Relaxed structures: HfTiTa2Nb2C6

A uniaxial stress strained HfTiTa2Nb2C6 along [0001]. Positive strain is tensile. The atoms and the rest of the lattice relaxed, so that the only stress is the imposed one.

HfTiTa2Nb2C6 (P3m1), -1.2% uniaxial strain along [0001], relaxed in PBEsol (VASP):
{"group": "P3m1", "cell": {"a": 3.157, "c": 15.206}, "sites": [["C", "1a", 0, 0, 0.4224], ["C", "1a", 0, 0, 0.9125], ["C", "1b", "1/3", "2/3", 0.2545], ["C", "1b", "1/3", "2/3", 0.7453], ["C", "1c", "2/3", "1/3", 0.0778], ["C", "1c", "2/3", "1/3", 0.5869], ["Hf", "1a", 0, 0, 0.1672], ["Nb", "1c", "2/3", "1/3", 0.3383], ["Nb", "1c", "2/3", "1/3", 0.8288], ["Ta", "1b", "1/3", "2/3", 0.5043], ["Ta", "1b", "1/3", "2/3", 0.9944], ["Ti", "1a", 0, 0, 0.6675]]}

HfTiTa2Nb2C6 (P3m1), +1.2% uniaxial strain along [0001], relaxed in PBEsol (VASP):
{"group": "P3m1", "cell": {"a": 3.138, "c": 15.575}, "sites": [["C", "1a", 0, 0, 0.4223], ["C", "1a", 0, 0, 0.9128], ["C", "1b", "1/3", "2/3", 0.2546], ["C", "1b", "1/3", "2/3", 0.7456], ["C", "1c", "2/3", "1/3", 0.0777], ["C", "1c", "2/3", "1/3", 0.5865], ["Hf", "1a", 0, 0, 0.1671], ["Nb", "1c", "2/3", "1/3", 0.3381], ["Nb", "1c", "2/3", "1/3", 0.8289], ["Ta", "1b", "1/3", "2/3", 0.5042], ["Ta", "1b", "1/3", "2/3", 0.9948], ["Ti", "1a", 0, 0, 0.6674]]}

HfTiTa2Nb2C6 (P3m1), +2.4% uniaxial strain along [0001], relaxed in PBEsol (VASP):
{"group": "P3m1", "cell": {"a": 3.13, "c": 15.76}, "sites": [["C", "1a", 0, 0, 0.4223], ["C", "1a", 0, 0, 0.9129], ["C", "1b", "1/3", "2/3", 0.2547], ["C", "1b", "1/3", "2/3", 0.7458], ["C", "1c", "2/3", "1/3", 0.0776], ["C", "1c", "2/3", "1/3", 0.5864], ["Hf", "1a", 0, 0, 0.1671], ["Nb", "1c", "2/3", "1/3", 0.3379], ["Nb", "1c", "2/3", "1/3", 0.829], ["Ta", "1b", "1/3", "2/3", 0.5042], ["Ta", "1b", "1/3", "2/3", 0.9949], ["Ti", "1a", 0, 0, 0.6673]]}

HfTiTa2Nb2C6 (P3m1), +2.4% uniaxial strain along [0001], other dimensions held, relaxed in PBEsol (VASP):
{"group": "P3m1", "cell": {"a": 3.147, "c": 15.76}, "sites": [["C", "1a", 0, 0, 0.4223], ["C", "1a", 0, 0, 0.913], ["C", "1b", "1/3", "2/3", 0.2546], ["C", "1b", "1/3", "2/3", 0.746], ["C", "1c", "2/3", "1/3", 0.0776], ["C", "1c", "2/3", "1/3", 0.5861], ["Hf", "1a", 0, 0, 0.1671], ["Nb", "1c", "2/3", "1/3", 0.3379], ["Nb", "1c", "2/3", "1/3", 0.8291], ["Ta", "1b", "1/3", "2/3", 0.504], ["Ta", "1b", "1/3", "2/3", 0.9949], ["Ti", "1a", 0, 0, 0.6674]]}
